Tetragonal PdAl2Se4 from first principles

PdAl2Se4 was modelled from CuAl2Se4 (I-42m) by replacing Cu by Pd.

Method
The geometry is from r2SCAN (our DFT code, 500 eV cutoff) under symmetry constraints. Values from the hybrid HSE06 (VASP), PBEsol (our DFT code) and the machine-learned potential PET-OMAD-S follow a separate relaxation.

Computing times, on virtual CPUs of a shared AMD EPYC server
Method | k-points | One run
r2SCAN (our DFT code) | 7×7×7 | 63 s on 1 CPU
r2SCAN (GPAW) | 7×7×7 | not given
PBEsol (our DFT code) | 7×7×7 | 51 s on 1 CPU
r2SCAN (our DFT code, second run) | 7×7×7 | 42 s on 1 CPU
rMS-RPBEl (VASP) | 7×7×7 | not given
HSE06 (VASP) | 6×6×6 | not given
PET-OMAD-S | n/a | under 1 s on 1 CPU
One run is the wall time to compute the 7-atom cell from scratch, at fixed geometry with those k-points, plus any analysis of its bands, orbitals and charges, which differs between methods. HSE06 (VASP) takes its exact exchange from every second k-point along each axis.

HSE06 tends to make a metal's bands too wide and its moments too large, so a GGA is often nearer to measurement. The density of states is a broadened average over interpolated bands, and can be 20% or more from the value at the Fermi level itself.

Structure
The crystal is tetragonal (I-42m). Its primitive cell in extended XYZ format, in Å:
7
Lattice="0 -5.2555 0 -5.2555 0 0 2.6278 -2.6278 -6.0683" pbc="T T T"
Al 0 -2.628 -3.034
Al -2.628 -5.256 -3.034
Pd 0 0 0
Se -1.42 -3.836 -1.521
Se -1.208 -6.464 -4.547
Se -3.836 -1.42 -1.521
Se 1.208 -4.047 -4.547

Properties
Property | r2SCAN | HSE06 | PBEsol | PET-OMAD-S
Formation energy (eV/atom) | −0.668 | −0.665 | −0.533 | −0.529
Volume per atom (Å³) | 23.94 | 23.66 | 22.87 | 22.75
Bulk modulus (GPa) | n/a | n/a | 40 | 36
Density of states at E_F (states/eV per atom) | 0.63 | 0.36 | 0.58 | n/a
Highest phonon at Γ (cm⁻¹) | n/a | n/a | 396 | 387

It has no band gap in r2SCAN, and the states at the Fermi level are mainly Se p and Pd d. It has none in HSE06 either.

Stability
At 0 K, PET-OMAD-S finds no imaginary vibration in a supercell of 56 atoms.